Relaxed structures: Sr2GaTaO6

In Sr2GaTaO6, every Ga atom was replaced by Y or In. Each began in the structure of Sr2GaTaO6, and the atoms and the lattice relaxed within its symmetry.

Sr2GaTaO6 (I4/m), relaxed in PBEsol (Quantum ESPRESSO):
{"group": "I4/m", "cell": {"a": 5.541, "c": 7.932}, "sites": [["Ga", "2a", 0, 0, 0], ["O", "4e", 0, 0, 0.2504], ["O", "8h", 0.2143, 0.2856, 0.5], ["Sr", "4d", 0, 0.5, 0.25], ["Ta", "2b", 0, 0, 0.5]]}

Sr2YTaO6 (I4/m), unstable to distortion according to a learned potential, relaxed in PBEsol (Quantum ESPRESSO):
{"group": "I4/m", "cell": {"a": 5.763, "c": 8.38}, "sites": [["O", "4e", 0, 0, 0.2625], ["O", "8h", 0.1702, 0.3005, 0.5], ["Sr", "4d", 0, 0.5, 0.25], ["Ta", "2b", 0, 0, 0.5], ["Y", "2a", 0, 0, 0]]}

Sr2InTaO6 (I4/m), unstable to distortion according to a learned potential, relaxed in PBEsol (Quantum ESPRESSO):
{"group": "I4/m", "cell": {"a": 5.681, "c": 8.229}, "sites": [["In", "2a", 0, 0, 0], ["O", "4e", 0, 0, 0.2592], ["O", "8h", 0.1821, 0.2977, 0.5], ["Sr", "4d", 0, 0.5, 0.25], ["Ta", "2b", 0, 0, 0.5]]}

Sr2InTaO6 (I4/m), held on the lattice of Sr2GaTaO6, relaxed in PBEsol (Quantum ESPRESSO):
{"group": "I4/m", "cell": {"a": 5.541, "c": 7.932}, "sites": [["In", "2a", 0, 0, 0], ["O", "4e", 0, 0, 0.2566], ["O", "8h", 0.1792, 0.3032, 0.5], ["Sr", "4d", 0, 0.5, 0.25], ["Ta", "2b", 0, 0, 0.5]]}
